Relaxed structures from a DFT study of interstitial W in BAs (F-43m)

They can include metastable forms and reference structures, such as a clean host or a free molecule. Learned potentials proposed many of the starting structures, and made any amorphous part.

A periodic cell (As27B27W, charge +4, net moment 2 μB), relaxed in r2SCAN with forces of up to 0.17 eV/Å left:
55
Lattice="-7.1767 0 7.1767 0 7.1767 7.1767 -7.1767 7.1767 0" pbc="T T T"
B -2.362 2.362 0.02
B -4.814 4.811 0.02
B -7.176 7.175 0.021
B -2.36 0.028 2.366
B -4.782 2.394 2.396
B -0.032 2.362 2.362
B -7.145 4.81 2.362
B -2.395 4.78 2.396
B -4.816 7.145 2.366
As -3.588 3.587 3.586
As -5.975 5.97 3.595
As -8.379 8.38 3.595
B -7.177 7.175 4.748
B -4.823 0.028 4.828
B -7.149 2.353 4.827
B -2.4 2.4 4.78
B -9.491 4.849 4.784
B -4.777 4.774 4.78
B -0.027 4.82 4.827
B -2.353 7.145 4.828
B -4.862 9.5 4.783
As -5.976 3.592 5.974
As -8.339 6.016 6.036
As -3.592 5.969 5.976
As -6.014 8.334 6.036
As -10.761 8.381 5.976
As -8.377 10.758 5.974
B -4.822 2.359 7.148
B -2.354 4.814 7.148
B -7.168 4.757 7.179
B -9.596 7.185 7.181
B -4.757 7.165 7.18
B -7.185 9.593 7.179
As -10.765 10.763 8.174
As -8.378 3.596 8.379
As -10.759 5.973 8.382
As -6.003 6.005 8.361
As -8.35 8.345 8.361
As -13.161 8.369 8.376
As -3.595 8.377 8.382
As -5.975 10.754 8.379
As -8.368 13.158 8.376
B -4.801 4.787 9.493
B -9.553 9.562 9.493
B -7.177 7.175 9.596
As -8.378 5.972 10.766
As -10.783 8.184 10.79
As -5.975 8.378 10.766
As -13.344 10.749 10.783
W -10.765 10.763 10.771
As -8.186 10.778 10.783
As -10.746 13.342 10.791
As -8.362 8.359 13.173
As -13.168 13.167 13.173
As -10.764 10.763 13.333

A periodic cell (As27B27W, charge +2), relaxed in r2SCAN with forces of up to 0.10 eV/Å left:
55
Lattice="-7.1767 0 7.1767 0 7.1767 7.1767 -7.1767 7.1767 0" pbc="T T T"
B -0.072 2.339 2.346
B -4.863 7.127 2.344
B -2.384 0.012 2.379
B -7.185 4.815 2.377
B -2.418 4.781 2.396
As -3.611 3.59 3.589
As -6.014 5.984 3.597
As -8.394 8.366 3.598
B -4.916 9.463 4.706
B -4.819 0.012 4.81
B -7.186 2.38 4.811
B -2.418 2.396 4.785
B -4.806 4.782 4.785
B -0.051 4.801 4.807
B -2.4 7.147 4.806
B -7.173 7.205 4.793
B -9.453 4.91 4.882
As -6.006 3.594 5.979
As -3.614 5.978 5.98
As -10.783 8.372 5.978
As -8.397 10.763 5.98
As -8.31 6.07 6.091
As -5.993 8.385 6.053
B -4.855 2.346 7.129
B -2.395 4.803 7.148
B -7.17 4.776 7.212
B -9.6 7.212 7.215
B -4.778 7.168 7.202
B -0.036 7.163 7.163
B -7.208 9.6 7.203
B -2.393 9.551 7.187
B -4.825 11.98 7.187
As -10.813 10.745 8.162
As -13.203 8.352 8.345
As -8.397 3.59 8.371
As -10.786 5.979 8.371
As -5.989 5.996 8.401
As -8.382 8.387 8.403
As -3.604 8.382 8.386
As -5.995 10.77 8.386
As -8.398 13.153 8.364
B -4.882 4.655 9.474
B -9.721 9.49 9.483
B -7.195 7.18 9.602
B -4.802 9.574 9.578
As -8.399 5.976 10.767
As -10.851 8.173 10.755
As -5.996 8.382 10.771
As -13.379 10.708 10.755
W -10.774 10.78 10.761
As -8.242 10.89 10.87
As -10.664 13.305 10.867
As -8.402 8.369 13.145
As -13.183 13.15 13.145
As -10.699 10.851 13.287

A periodic cell (As27B27W, charge +2, net moment 2 μB), relaxed in r2SCAN with forces of up to 0.12 eV/Å left:
55
Lattice="-7.1767 0 7.1767 0 7.1767 7.1767 -7.1767 7.1767 0" pbc="T T T"
B -2.366 2.368 0.025
B -4.811 4.806 0.026
B -7.177 7.174 0.008
B -2.364 0.024 2.368
B -4.781 2.394 2.401
B -0.029 2.36 2.366
B -7.149 4.812 2.368
B -2.395 4.779 2.401
B -4.814 7.148 2.368
As -3.588 3.586 3.588
As -5.979 5.978 3.589
As -8.374 8.371 3.589
B -4.808 0.021 4.821
B -7.155 2.368 4.821
B -2.395 2.393 4.784
B -4.781 4.779 4.784
B -0.022 4.806 4.82
B -9.496 4.851 4.815
B -7.176 7.175 4.769
B -2.369 7.152 4.82
B -4.857 9.502 4.81
As -5.98 3.59 5.978
As -8.338 6.011 6.025
As -3.592 5.976 5.977
As -6.012 8.339 6.023
As -10.761 8.373 5.978
As -8.374 10.76 5.977
B -4.816 2.359 7.142
B -2.361 4.812 7.143
B -7.167 4.767 7.191
B -9.585 7.183 7.19
B -4.766 7.168 7.189
B -7.184 9.585 7.189
As -10.765 10.761 8.171
As -8.375 3.59 8.376
As -10.763 5.974 8.376
As -5.993 5.996 8.375
As -13.161 8.368 8.366
As -8.358 8.355 8.374
As -3.589 8.376 8.376
As -5.978 10.761 8.376
As -8.37 13.158 8.366
B -4.795 4.772 9.488
B -9.566 9.569 9.487
B -7.176 7.175 9.6
W -10.767 10.763 10.745
As -8.377 5.974 10.769
As -10.797 8.203 10.786
As -5.976 8.377 10.769
As -13.327 10.732 10.783
As -8.206 10.797 10.788
As -10.727 13.323 10.794
As -8.37 8.368 13.162
As -13.16 13.159 13.162
As -10.763 10.766 13.309

A periodic cell (As27B27W), relaxed in r2SCAN with forces of up to 0.13 eV/Å left:
55
Lattice="-7.1767 0 7.1767 0 7.1767 7.1767 -7.1767 7.1767 0" pbc="T T T"
B -2.403 2.401 0.019
B -4.827 4.814 0.034
B -2.394 0.018 2.408
B -4.8 2.408 2.417
B -0.07 2.355 2.356
B -7.177 4.833 2.403
B -2.41 4.789 2.406
B -4.824 7.145 2.354
As -3.599 3.6 3.604
As -5.988 6.004 3.596
As -8.385 8.369 3.6
B -4.911 9.448 4.718
B -4.82 0.032 4.833
B -7.174 2.397 4.828
B -2.405 2.4 4.8
B -4.794 4.797 4.801
B -0.033 4.797 4.814
B -7.139 7.23 4.806
B -2.399 7.168 4.814
B -9.498 4.917 4.92
As -5.986 3.599 5.999
As -8.278 6.042 6.032
As -3.597 5.995 5.996
As -10.772 8.374 5.995
As -5.986 8.401 6.044
As -8.385 10.775 5.997
B -4.813 2.367 7.161
B -7.155 4.791 7.225
B -2.385 4.817 7.167
B -9.574 7.182 7.197
B -4.777 7.186 7.215
B -0.032 7.184 7.181
B -7.201 9.595 7.221
As -10.779 10.76 8.217
As -8.394 3.593 8.369
As -10.782 5.98 8.369
As -5.978 5.998 8.411
As -13.18 8.37 8.361
As -8.388 8.376 8.396
As -3.596 8.39 8.392
As -6.002 10.786 8.396
As -8.393 13.171 8.382
B -4.848 4.734 9.509
B -7.187 7.189 9.609
B -9.527 9.589 9.553
As -13.36 10.713 10.744
As -8.389 5.987 10.779
As -10.832 8.211 10.759
As -5.993 8.387 10.792
W -10.832 10.754 10.77
As -8.255 10.794 10.772
As -10.708 13.299 10.873
As -8.402 8.392 13.159
As -13.18 13.161 13.164
As -10.681 10.916 13.302

A periodic cell (As27B27W, charge -2), relaxed in r2SCAN with forces of up to 0.19 eV/Å left:
55
Lattice="-7.1767 0 7.1767 0 7.1767 7.1767 -7.1767 7.1767 0" pbc="T T T"
B -2.383 2.377 0.029
B -4.79 4.794 0.025
B -7.178 7.175 0.009
B -2.389 0.013 2.385
B -0.021 2.383 2.385
B -7.155 4.791 2.383
B -2.387 4.785 2.397
B -4.79 7.155 2.382
As -3.588 3.587 3.582
As -5.983 5.985 3.58
As -8.372 8.364 3.581
B -4.795 0.016 4.808
B -7.15 2.367 4.807
B -4.786 4.783 4.791
B -0.025 4.806 4.811
B -7.177 7.176 4.787
B -2.38 7.157 4.804
B -9.569 9.567 4.793
B -9.503 4.761 4.925
B -4.836 9.588 4.929
As -5.978 3.587 5.983
As -8.382 5.985 5.966
As -3.587 5.974 5.983
As -10.764 8.376 5.984
As -5.974 8.369 5.962
As -8.375 10.763 5.983
B -4.791 2.388 7.165
B -7.187 4.79 7.166
B -2.387 4.782 7.168
B -9.565 7.178 7.18
B -4.787 7.175 7.175
B -7.164 9.563 7.168
As -5.985 5.977 8.335
As -8.362 8.37 8.342
As -10.759 10.75 8.255
As -8.369 3.589 8.354
As -10.758 5.986 8.358
As -13.153 8.377 8.371
As -3.594 8.365 8.36
As -5.982 10.761 8.353
As -8.378 13.149 8.372
B -7.173 7.173 9.547
B -4.884 4.904 9.612
B -9.501 9.452 9.576
B -4.789 9.565 9.573
As -10.726 8.235 10.722
W -10.766 10.762 10.74
As -10.807 13.285 10.728
As -8.371 5.986 10.761
As -5.98 8.363 10.761
As -13.302 10.786 10.758
As -8.229 10.756 10.768
As -8.378 8.376 13.151
As -13.152 13.151 13.152
As -10.762 10.759 13.292

A periodic cell (As27B27W, charge -2, net moment 2 μB), relaxed in r2SCAN with forces of up to 0.19 eV/Å left:
55
Lattice="-7.1767 0 7.1767 0 7.1767 7.1767 -7.1767 7.1767 0" pbc="T T T"
B -2.381 2.378 0.025
B -4.792 4.793 0.021
B -7.176 7.174 0.004
B -2.377 0.016 2.389
B -4.784 2.389 2.399
B -0.014 2.379 2.391
B -7.163 4.794 2.391
B -2.393 4.784 2.398
B -4.802 7.155 2.386
As -3.589 3.588 3.588
As -5.987 5.983 3.587
As -8.367 8.366 3.588
B -4.792 0.015 4.798
B -7.166 2.384 4.798
B -4.785 4.787 4.791
B -0.011 4.789 4.798
B -7.177 7.175 4.792
B -2.383 7.159 4.797
B -9.568 9.564 4.79
B -9.519 4.832 4.913
B -4.819 9.508 4.914
As -5.986 3.586 5.984
As -8.366 5.985 5.978
As -3.587 5.985 5.984
As -10.766 8.367 5.983
As -5.988 8.367 5.977
As -8.367 10.765 5.984
B -4.797 2.38 7.164
B -7.179 4.788 7.188
B -2.381 4.794 7.165
B -9.561 7.172 7.184
B -4.792 7.179 7.183
B -7.173 9.563 7.188
As -10.763 10.76 8.242
As -8.366 3.584 8.366
As -10.769 5.984 8.364
As -5.983 5.975 8.359
As -13.156 8.375 8.371
As -8.37 8.375 8.361
As -3.585 8.366 8.365
As -5.986 10.767 8.365
As -8.375 13.152 8.372
B -4.828 4.854 9.526
B -9.541 9.496 9.51
B -7.176 7.175 9.562
As -10.764 8.244 10.737
As -13.275 10.765 10.745
As -10.77 13.28 10.739
As -8.368 5.981 10.766
As -5.985 8.369 10.767
W -10.765 10.763 10.766
As -8.256 10.768 10.751
As -8.378 8.377 13.149
As -13.151 13.148 13.149
As -10.762 10.76 13.288

A periodic cell (As27B27W, charge +1, net moment 1 μB), relaxed in r2SCAN with forces of up to 0.11 eV/Å left:
55
Lattice="-7.1767 0 7.1767 0 7.1767 7.1767 -7.1767 7.1767 0" pbc="T T T"
B -2.385 0.013 2.384
B -0.069 2.344 2.353
B -7.188 4.814 2.384
B -2.419 4.781 2.399
B -4.857 7.128 2.351
As -3.61 3.59 3.592
As -6.013 5.983 3.593
As -8.393 8.364 3.594
B -4.901 9.473 4.727
B -4.818 0.013 4.811
B -7.188 2.382 4.811
B -2.417 2.392 4.788
B -4.808 4.782 4.788
B -0.049 4.798 4.808
B -7.169 7.207 4.798
B -2.402 7.15 4.806
B -9.469 4.902 4.891
As -6.009 3.591 5.981
As -3.612 5.98 5.981
As -10.785 8.368 5.981
As -5.994 8.384 6.035
As -8.396 10.764 5.982
As -8.316 6.056 6.069
B -4.848 2.351 7.134
B -7.171 4.781 7.215
B -2.397 4.802 7.151
B -9.594 7.203 7.213
B -4.781 7.173 7.2
B -0.036 7.165 7.166
B -7.204 9.595 7.201
B -2.396 9.553 7.193
B -4.826 11.98 7.194
As -10.809 10.744 8.176
As -13.198 8.355 8.348
As -8.398 3.587 8.371
As -10.79 5.978 8.371
As -5.99 5.996 8.397
As -8.383 8.386 8.397
As -3.603 8.378 8.383
As -6 10.773 8.383
As -8.399 13.153 8.365
B -4.879 4.694 9.486
B -9.68 9.499 9.492
B -7.195 7.182 9.602
B -4.803 9.574 9.58
As -10.837 8.182 10.744
As -13.37 10.719 10.746
W -10.8 10.758 10.742
As -8.398 5.978 10.768
As -5.997 8.38 10.774
As -8.262 10.863 10.842
As -10.683 13.293 10.851
As -8.404 8.372 13.147
As -13.181 13.15 13.148
As -10.701 10.854 13.29

A periodic cell (As27B27W, charge +3, net moment 1 μB), relaxed in r2SCAN:
55
Lattice="-7.1767 0 7.1767 0 7.1767 7.1767 -7.1767 7.1767 0" pbc="T T T"
B -2.369 2.37 0.012
B -4.808 4.803 0.012
B -7.177 7.175 0.007
B -2.361 0.025 2.363
B -4.781 2.394 2.397
B -0.031 2.358 2.361
B -7.145 4.815 2.361
B -2.395 4.779 2.397
B -4.816 7.148 2.362
As -3.588 3.587 3.585
As -5.978 5.977 3.594
As -8.375 8.373 3.595
B -4.811 0.022 4.819
B -7.152 2.364 4.821
B -2.398 2.397 4.782
B -4.778 4.776 4.782
B -0.025 4.809 4.821
B -9.467 4.875 4.778
B -7.176 7.175 4.766
B -2.365 7.15 4.819
B -4.886 9.475 4.778
As -5.976 3.59 5.977
As -3.591 5.973 5.976
As -10.762 8.377 5.976
As -8.377 10.759 5.977
As -8.333 6.02 6.056
As -6.02 8.33 6.056
B -4.82 2.355 7.14
B -2.357 4.817 7.14
B -7.16 4.759 7.193
B -9.593 7.192 7.193
B -4.76 7.158 7.193
B -7.193 9.591 7.193
As -10.765 10.763 8.154
As -8.378 3.592 8.377
As -10.761 5.972 8.378
As -5.991 5.995 8.385
As -13.163 8.366 8.365
As -8.361 8.355 8.385
As -3.592 8.378 8.378
As -5.975 10.758 8.377
As -8.367 13.16 8.366
B -4.773 4.75 9.477
B -9.581 9.598 9.477
B -7.176 7.175 9.6
As -8.379 5.972 10.767
As -10.824 8.19 10.813
As -5.975 8.378 10.767
As -13.34 10.709 10.808
W -10.765 10.763 10.754
As -8.19 10.818 10.808
As -10.705 13.336 10.814
As -8.368 8.365 13.16
As -13.163 13.161 13.16
As -10.765 10.764 13.293

A periodic cell (As27B27W, charge +3, net moment 3 μB), relaxed in r2SCAN with forces of up to 0.16 eV/Å left:
55
Lattice="-7.1767 0 7.1767 0 7.1767 7.1767 -7.1767 7.1767 0" pbc="T T T"
B -2.358 2.357 0.036
B -4.818 4.816 0.036
B -7.176 7.175 0.023
B -2.363 0.027 2.371
B -4.782 2.394 2.401
B -0.028 2.363 2.369
B -7.148 4.81 2.369
B -2.395 4.779 2.401
B -4.813 7.146 2.371
As -3.588 3.587 3.586
As -5.976 5.972 3.591
As -8.377 8.378 3.591
B -4.82 0.027 4.828
B -7.151 2.356 4.827
B -2.398 2.397 4.783
B -9.52 4.826 4.824
B -4.779 4.776 4.783
B -0.025 4.817 4.827
B -2.356 7.146 4.828
B -7.177 7.175 4.756
B -4.833 9.524 4.824
As -5.977 3.591 5.974
As -8.344 6.007 6.006
As -3.592 5.973 5.976
As -6.009 8.342 6.006
As -10.761 8.377 5.975
As -8.376 10.759 5.973
B -4.816 2.362 7.152
B -7.176 4.76 7.176
B -2.361 4.811 7.151
B -9.591 7.176 7.176
B -4.763 7.174 7.176
B -7.177 9.589 7.176
As -10.765 10.763 8.196
As -6.007 6.006 8.345
As -8.346 8.344 8.345
As -8.375 3.592 8.378
As -10.76 5.976 8.379
As -13.158 8.37 8.375
As -3.593 8.374 8.379
As -5.978 10.758 8.377
As -8.372 13.156 8.376
B -4.824 4.821 9.509
B -9.529 9.529 9.509
B -7.177 7.175 9.591
As -8.376 5.974 10.764
As -10.757 8.195 10.764
As -5.978 8.376 10.764
As -13.33 10.772 10.76
W -10.765 10.763 10.768
As -8.199 10.754 10.761
As -10.773 13.332 10.764
As -8.364 8.361 13.174
As -13.166 13.165 13.173
As -10.765 10.763 13.35

A periodic cell (As64B64W, charge -1, net moment 1 μB), relaxed in r2SCAN with forces of up to 0.19 eV/Å left:
129
Lattice="-9.5689 0 9.5689 0 9.5689 9.5689 -9.5689 9.5689 0" pbc="T T T"
B -4.762 4.761 0.028
B -7.202 7.198 0.025
B -2.378 0.017 2.384
B -4.781 2.398 2.39
B -7.172 4.791 2.389
B -9.56 7.182 2.39
As -3.582 3.596 3.584
As -5.976 5.99 3.585
As -8.366 8.385 3.584
As -10.751 10.781 3.584
B -4.753 0.041 4.763
B -7.172 2.399 4.783
B -2.384 2.4 4.781
B -9.561 4.792 4.782
B -4.778 4.792 4.78
B -0.029 4.76 4.75
B -11.906 7.234 4.756
B -7.169 7.186 4.78
B -9.553 9.583 4.78
B -7.192 11.94 4.759
As -5.974 3.599 5.977
As -8.365 5.992 5.976
As -3.584 5.99 5.977
As -10.737 8.407 5.971
As -5.975 8.384 5.977
As -13.138 10.785 5.973
As -8.374 10.774 5.974
As -10.766 13.153 5.976
B -7.195 0.036 7.189
B -9.561 2.398 7.17
B -4.777 2.399 7.171
B -11.919 4.767 7.189
B -7.169 4.793 7.173
B -2.385 4.793 7.171
B -9.557 7.188 7.17
B -4.778 7.185 7.172
B -0.017 7.197 7.189
B -11.942 9.586 7.168
B -7.169 9.58 7.173
B -4.772 11.945 7.19
B -9.562 11.965 7.182
B -7.291 14.267 7.205
B -14.336 7.197 7.273
As -8.365 3.597 8.367
As -10.745 5.988 8.374
As -5.973 5.991 8.369
As -13.133 8.389 8.364
As -8.364 8.386 8.368
As -3.584 8.385 8.37
As -15.546 10.781 8.373
As -10.759 10.775 8.372
As -5.974 10.77 8.381
As -13.149 13.168 8.368
As -8.399 13.152 8.426
As -10.766 15.56 8.381
B -9.563 0.006 9.562
B -11.958 2.403 9.558
B -7.166 2.4 9.562
B -9.555 4.792 9.564
B -4.776 4.792 9.564
B -11.948 7.179 9.565
B -7.166 7.187 9.565
B -2.385 7.182 9.562
B -14.351 9.57 9.56
B -9.563 9.572 9.569
B -4.781 9.582 9.559
B -11.957 11.966 9.566
B -7.174 11.952 9.584
B -9.585 14.358 9.593
As -5.969 8.404 10.746
As -10.758 3.601 10.755
As -13.144 5.983 10.764
As -8.367 5.988 10.756
As -15.548 8.387 10.764
As -10.76 8.379 10.761
As -17.933 10.773 10.758
As -13.153 10.767 10.753
As -8.368 10.766 10.774
As -3.583 10.779 10.756
As -15.54 13.153 10.75
As -10.768 13.166 10.773
As -5.976 13.152 10.773
As -13.135 15.563 10.752
As -8.383 15.559 10.772
As -10.757 17.951 10.76
B -7.173 4.773 11.929
B -4.735 7.235 11.902
B -14.35 11.951 11.947
B -9.557 2.403 11.951
B -11.957 4.788 11.955
B -14.348 7.18 11.955
B -9.571 7.178 11.952
B -16.737 9.574 11.957
B -11.956 9.573 11.957
B -7.169 9.572 11.962
B -9.563 11.965 11.963
B -11.959 14.356 11.962
As -15.52 15.612 12.978
As -10.77 5.985 13.142
As -15.547 10.768 13.143
As -5.974 10.782 13.148
As -13.151 13.141 13.143
As -17.929 13.168 13.148
As -10.751 15.566 13.145
As -13.141 17.967 13.148
As -13.154 8.382 13.153
As -8.386 8.38 13.154
As -10.759 10.773 13.158
As -8.367 13.167 13.155
B -14.18 14.457 14.216
B -11.956 7.181 14.348
B -7.167 7.216 14.263
B -14.349 9.578 14.348
B -9.573 9.577 14.355
B -11.956 11.96 14.351
As -10.769 8.389 15.55
As -13.152 10.775 15.548
As -8.379 10.781 15.549
As -10.748 13.152 15.548
W -15.515 15.544 15.525
As -12.967 15.552 15.502
As -15.55 18.101 15.533
As -15.635 13.023 15.615
As -18.085 15.51 15.571
B -11.964 9.576 16.741
As -10.762 10.774 17.933
As -13.156 13.169 17.928
As -17.938 17.951 17.935
As -15.534 15.573 18.092

A periodic cell (As64B64W, charge +2), relaxed in r2SCAN with forces of up to 0.12 eV/Å left:
129
Lattice="-9.5689 0 9.5689 0 9.5689 9.5689 -9.5689 9.5689 0" pbc="T T T"
B -4.759 4.762 0.018
B -7.194 7.2 0.017
B -0.027 2.362 2.362
B -2.404 4.768 2.379
B -4.789 7.17 2.392
B -7.191 9.557 2.379
As -3.594 3.582 3.584
As -5.984 5.975 3.589
As -8.377 8.365 3.584
As -10.78 10.748 3.576
B -0.079 4.714 4.714
B -7.243 11.882 4.717
B -4.753 0.021 4.763
B -2.401 2.38 4.769
B -9.569 4.784 4.785
B -4.79 4.777 4.779
B -11.94 7.205 4.766
B -7.182 7.172 4.779
B -2.401 7.164 4.778
B -9.581 9.559 4.769
B -4.794 9.558 4.778
As -5.984 3.585 5.977
As -8.372 5.977 5.979
As -3.598 5.971 5.974
As -10.749 8.384 5.981
As -5.986 8.362 5.975
As -8.399 10.734 5.971
As -13.142 10.778 5.981
As -10.793 13.128 5.97
B -7.29 14.237 7.053
B -7.193 0.017 7.203
B -4.787 2.39 7.173
B -11.942 4.764 7.203
B -7.181 4.778 7.172
B -2.401 4.777 7.166
B -9.569 7.172 7.173
B -4.79 7.169 7.17
B -0.045 7.187 7.188
B -11.933 9.595 7.172
B -7.182 9.559 7.167
B -2.4 9.559 7.172
B -4.771 11.912 7.191
B -9.565 11.963 7.163
B -14.232 7.298 7.29
As -8.377 3.582 8.367
As -10.751 5.979 8.385
As -5.985 5.973 8.363
As -8.373 8.367 8.37
As -3.596 8.363 8.365
As -5.986 10.741 8.377
As -15.547 10.775 8.386
As -10.746 10.782 8.384
As -13.16 13.154 8.369
As -8.376 13.151 8.399
As -10.785 15.541 8.376
As -13.069 8.456 8.463
B -7.191 2.378 9.557
B -9.582 4.768 9.557
B -4.794 4.778 9.56
B -11.934 7.168 9.597
B -7.181 7.165 9.559
B -2.399 7.173 9.56
B -14.358 9.593 9.596
B -9.56 9.567 9.569
B -4.788 9.56 9.56
B -0.012 9.556 9.555
B -2.403 11.947 9.557
B -11.961 11.969 9.57
B -7.164 11.952 9.572
B -9.576 14.364 9.572
As -10.781 3.574 10.748
As -8.401 5.968 10.734
As -5.986 8.374 10.743
As -17.952 10.746 10.747
As -15.559 13.126 10.735
As -13.152 15.542 10.743
As -13.146 5.979 10.778
As -15.547 8.381 10.777
As -10.747 8.381 10.784
As -13.147 10.78 10.784
As -8.369 10.763 10.77
As -3.598 10.755 10.756
As -10.764 13.159 10.77
As -5.983 13.15 10.773
As -8.376 15.545 10.773
As -10.772 17.931 10.756
B -7.244 4.714 11.879
B -4.768 7.191 11.91
B -2.402 9.558 11.946
B -9.567 7.159 11.962
B -11.961 9.567 11.971
B -7.163 9.566 11.957
B -14.368 11.961 11.963
B -9.569 11.96 11.964
B -4.782 11.956 11.957
B -11.963 14.365 11.958
B -7.177 14.351 11.961
B -9.574 16.747 11.957
As -15.59 15.506 12.93
As -10.794 5.968 13.129
As -15.558 10.734 13.13
As -17.977 13.117 13.119
As -13.163 17.932 13.145
As -13.161 8.365 13.157
As -8.378 8.39 13.155
As -10.763 10.765 13.164
As -5.981 10.77 13.154
As -13.143 13.152 13.156
As -8.373 13.153 13.158
As -10.758 15.546 13.155
B -7.285 7.051 14.235
B -14.483 14.246 14.239
B -9.574 9.567 14.368
B -11.963 11.956 14.367
B -7.177 11.958 14.353
As -10.785 8.372 15.543
As -13.154 10.742 15.543
As -8.376 10.769 15.549
As -15.598 12.936 15.519
As -10.758 13.152 15.547
As -18.157 15.491 15.514
W -15.544 15.556 15.545
As -13.01 15.658 15.657
As -15.434 18.088 15.655
B -9.573 11.956 16.748
As -10.773 10.754 17.931
As -13.166 13.143 17.932
As -17.95 17.929 17.931
As -15.447 15.645 18.08

A periodic cell (As64B64W), relaxed in r2SCAN with forces of up to 0.23 eV/Å left:
129
Lattice="-9.5689 0 9.5689 0 9.5689 9.5689 -9.5689 9.5689 0" pbc="T T T"
B -4.763 4.757 0.03
B -7.215 7.197 0.033
B -2.399 4.781 2.385
B -4.79 7.173 2.386
B -7.181 9.566 2.389
As -3.591 3.587 3.583
As -5.984 5.978 3.584
As -8.376 8.371 3.584
As -10.766 10.765 3.583
B -0.046 4.752 4.745
B -7.204 11.925 4.747
B -4.76 0.034 4.76
B -2.396 2.392 4.778
B -4.788 4.782 4.779
B -11.927 7.207 4.757
B -7.179 7.175 4.78
B -2.397 7.172 4.78
B -9.569 9.569 4.778
B -4.789 9.566 4.781
As -5.983 3.588 5.975
As -8.374 5.979 5.977
As -3.594 5.978 5.975
As -10.753 8.385 5.971
As -5.984 8.37 5.976
As -13.148 10.776 5.972
As -8.382 10.755 5.97
As -10.779 13.145 5.972
B -7.218 0.044 7.205
B -4.79 2.391 7.171
B -11.927 4.757 7.196
B -7.18 4.782 7.172
B -2.397 4.784 7.171
B -9.571 7.175 7.171
B -4.789 7.174 7.172
B -0.037 7.195 7.198
B -11.953 9.577 7.164
B -7.178 9.567 7.171
B -2.399 9.566 7.174
B -4.766 11.927 7.195
B -9.573 11.957 7.169
B -7.247 14.27 7.172
B -14.367 7.233 7.257
As -8.376 3.586 8.368
As -10.755 5.974 8.378
As -5.984 5.978 8.367
As -13.136 8.384 8.373
As -8.373 8.37 8.368
As -3.593 8.37 8.368
As -15.558 10.776 8.381
As -10.764 10.764 8.368
As -5.979 10.754 8.377
As -8.391 13.144 8.396
As -13.161 13.155 8.368
As -10.78 15.55 8.38
B -7.181 2.395 9.566
B -9.569 4.781 9.564
B -4.788 4.784 9.564
B -11.957 7.168 9.568
B -7.176 7.174 9.565
B -2.396 7.176 9.563
B -14.362 9.566 9.563
B -9.569 9.566 9.565
B -4.787 9.569 9.561
B -0.008 9.571 9.567
B -11.966 11.958 9.564
B -7.174 11.952 9.575
B -2.397 11.96 9.563
B -9.583 14.357 9.576
As -5.976 8.385 10.748
As -10.77 3.588 10.757
As -13.151 5.974 10.769
As -8.382 5.974 10.751
As -15.56 8.379 10.769
As -10.767 8.368 10.76
As -17.944 10.764 10.761
As -13.163 10.755 10.755
As -8.373 10.761 10.766
As -3.593 10.765 10.758
As -15.555 13.146 10.752
As -5.98 13.145 10.772
As -10.772 13.155 10.764
As -13.149 15.552 10.75
As -8.392 15.55 10.775
As -10.769 17.939 10.762
B -7.198 4.76 11.926
B -4.755 7.21 11.916
B -14.363 11.945 11.944
B -9.574 2.391 11.951
B -9.576 7.166 11.952
B -11.966 9.563 11.956
B -7.171 9.57 11.956
B -2.393 9.573 11.954
B -9.572 11.958 11.96
B -4.786 11.961 11.958
B -11.963 14.354 11.955
B -7.18 14.352 11.958
B -9.573 16.744 11.96
As -15.532 15.554 12.988
As -10.783 5.973 13.138
As -8.39 8.381 13.141
As -15.556 10.751 13.14
As -5.978 10.774 13.146
As -13.153 13.127 13.134
As -17.947 13.152 13.145
As -10.76 15.552 13.145
As -13.162 8.368 13.153
As -10.769 10.759 13.154
As -8.375 13.155 13.154
As -13.153 17.948 13.15
B -7.209 7.221 14.312
B -14.27 14.348 14.285
B -9.578 9.569 14.357
B -11.96 11.951 14.354
B -7.18 11.959 14.352
B -9.571 14.353 14.351
As -10.78 8.378 15.55
As -13.152 10.754 15.549
As -10.76 13.145 15.547
As -18.115 15.523 15.549
W -15.55 15.545 15.543
As -12.991 15.517 15.509
As -8.393 10.777 15.551
As -15.584 12.995 15.565
As -15.562 18.117 15.559
B -9.575 11.963 16.742
As -10.771 10.764 17.936
As -13.16 13.154 17.936
As -17.954 17.942 17.943
As -15.534 15.575 18.105
